Monoclinic Na2VFeO4 from first principles

The starting structure is that of Li2CrFeO4 (C2), with Cr replaced by V, and Li replaced by Na.

VASP relaxed the atoms and the lattice in PBE+U, with PBE PAW potentials (O, Na_pv, V_pv, Fe_pv), a 520 eV cutoff, Gaussian smearing of 0.05 eV, U = 3.25 eV on V d, U = 5.3 eV on Fe d and 3×3×4 k-points along the computed cell's own vectors. r2SCAN was run once at that geometry, with no U, from the same starting spins. The spins are collinear and spin–orbit coupling is left out, so no moment has an orbital part. An atom's moment is the part within a sphere round it, so the atoms' moments needn't add up to the cell's. In a test, such moments on V to Ni lay typically 0.2 to 0.4 μB from measured ordered moments. In a test, a search of spin orders like the one below ended with antiparallel spins for three in four known antiferromagnets, and with parallel ones for seven in eight ferromagnets.

Computing times, on virtual CPUs of a shared Intel Xeon server
Method | k-points | Work | Runs | Total CPU time
PBE+U (VASP) | 3×3×4 | 1 cell of 24 atoms, relaxed | 7 | 6.5 h
r2SCAN (VASP) | 3×3×4 | 1 cell of 24 atoms, fixed geometry | 1 | 6.7 h
A total includes any relaxation, mostly from another method's geometry, and further runs for band edges, spin states, other properties or references, whose cells and meshes can differ.

The PBE+U formation energy is against the pure elements, each relaxed by the same method but with no U on V or Fe. It includes the fitted corrections of Wang et al. (2021) that the Materials Project uses: −0.687 eV for each O, −1.700 eV for each V and −2.256 eV for each Fe. In a test on known compounds, such values lay typically 0.05 eV per atom from measured enthalpies, and over 0.18 in one case of ten. It doesn't show whether the crystal is stable against other compounds.

The crystal is monoclinic, C2 (No. 5), with a = 10.980 Å, b = 9.248 Å, c = 5.296 Å, β = 99.3°. These and the sites are of the conventional cell, and the computed one has 24 atoms.

Element | Site | Position | Spin moment in PBE+U (μB) | Spin moment in r2SCAN (μB)
O | 4c | 0.1007, 0.0831, 0.8675 | 0.18 | 0.23
O | 4c | 0.0999, 0.4149, 0.8639 | 0.08 | 0.10
O | 4c | 0.3996, 0.2516, 0.1343 | 0.18 | 0.23
O | 4c | 0.1007, 0.9167, 0.3667 | 0.18 | 0.23
O | 4c | 0.1000, 0.2489, 0.3661 | 0.09 | 0.12
O | 4c | 0.1001, 0.5851, 0.3636 | 0.08 | 0.11
Na | 4c | 0.2505, 0.0836, 0.2487 | 0.00 | 0.00
Na | 4c | 0.2494, 0.7509, 0.2494 | 0.00 | 0.00
Na | 4c | 0.2490, 0.4156, 0.2490 | 0.00 | 0.00
V | 2a | 0, 0.5832, 0 | 1.90 | 1.81
V | 2b | 0, 0.4169, 1/2 | 1.90 | 1.81
V | 2b | 0, 0.0830, 1/2 | 1.90 | 1.82
Fe | 2a | 0, 0.2477, 0 | 4.30 | 4.13
Fe | 2a | 0, 0.9169, 0 | 4.30 | 4.12
Fe | 2b | 0, 0.7520, 1/2 | 4.29 | 4.12

Net spin moment of the 24-atom cell: PBE+U gives 21.00 μB, r2SCAN gives 20.77 μB
Formation energy: PBE+U gives −2.072 eV/atom
Volume: PBE+U gives 11.06 Å³ per atom

In PBE+U the state given has parallel spins, and a gap at the computed k-points. Its spins started with sizes of 3 μB on V and 5 μB on Fe. The crystal was first relaxed from a start with parallel spins, and two other patterns of signs were then tried at that geometry. The first state is the one given. The nearest other had antiparallel spins that don't cancel, with a net moment of 3.00 μB for this cell, and lay 73 meV per atom of Fe or V above it. An order that wasn't tried may lie lower. The relaxation kept the symmetry of the atoms and their starting spins. Any distortions of under 0.02 Å were then averaged out.